Crystal record: TaMoS4 (Pmma)

The starting structure is that of MoS2 (P6_3/mmc), with 1/2 of the Mo replaced by Ta in one ordered arrangement.

r2SCAN+D3(BJ): meta-GGA DFT (our DFT code), gave the structure
HSE06+D3(BJ): hybrid DFT (our DFT code), at the r2SCAN+D3(BJ) geometry
rVV10: plane-wave DFT (our DFT code), relaxed for itself

Computing times, on virtual CPUs of a shared Intel Xeon server
Method | k-points | One run
r2SCAN+D3(BJ) (our DFT code) | 3×9×5 | 93 s on 1 CPU
r2SCAN+D3(BJ) (VASP) | 3×9×5 | not given
rVV10 (our DFT code) | 3×9×5 | 36 s on 1 CPU
r2SCAN (our DFT code) | 3×9×5 | 73 s on 1 CPU
HSE06+D3(BJ) (our DFT code) | 3×9×5 | 2.3 min on 4 CPUs
HISS+SOC (our DFT code) | 3×9×5 | 7.2 min on 16 CPUs
PBEsol+DMFT (w2dynamics) | 10×6×4 | not given
One run is the wall time to compute the 12-atom cell from scratch, at fixed geometry with those k-points, plus any analysis of its bands, orbitals and charges, which differs between methods. DMFT's k-points and times are for primitive cells, which can have fewer atoms, and one run covers its bands and all the iterations of its loop.

The formation energy's elemental references include the S8 molecule. HSE06+D3(BJ) tends to make a metal's bands too wide and its moments too large, so a GGA is often nearer to measurement. The density of states is a broadened average over interpolated bands, and can be 20% or more from the value at the Fermi level itself.

The crystal is orthorhombic (Pmma). Its primitive cell in fractional coordinates:
a, b, c = 12.204, 3.258, 5.648 Å; α, β, γ = 90°, 90°, 90°
S 0.6226 0.5 0.1641
S 0.375 0 0.3291
S 0.8774 0.5 0.1641
S 0.125 0 0.3291
S 0.625 0 0.6709
S 0.3774 0.5 0.8359
S 0.875 0 0.6709
S 0.1226 0.5 0.8359
Mo 0.25 0.5 0.1643
Mo 0.75 0.5 0.8357
Ta 0.75 0 0.3299
Ta 0.25 0 0.6701

Formation energy (eV/atom): r2SCAN+D3(BJ) gives −1.163, rVV10 gives −1.052
Volume per atom (Å³): r2SCAN+D3(BJ) gives 18.71, rVV10 gives 19.33
Bulk modulus (GPa): rVV10 gives 55
Density of states within 0.4 eV of E_F (states/eV per atom): r2SCAN+D3(BJ) gives 0.43, HSE06+D3(BJ) gives 0.29, rVV10 gives 0.51

It has no band gap in r2SCAN+D3(BJ), and the states at the Fermi level are mainly Mo d, Ta d and S p. It has none in HSE06+D3(BJ) or HISS+SOC either. Dynamical mean-field theory (PBEsol+DMFT in w2dynamics; U = 3.2 eV and J = 0.53 eV on Mo d; a static U of 3 eV on S p) describes the paramagnet at 600 K. Such results depend on U and J, and some true Mott insulators stay metals. The paramagnet is a Fermi liquid. It has a mass enhancement of 1.1 and no large unscreened d moment.

A sample of this composition has been made, with a cell that fits P63/mmc (Hotje et al., 2005).

At 0 K, rVV10 finds no imaginary vibration at the zone centre.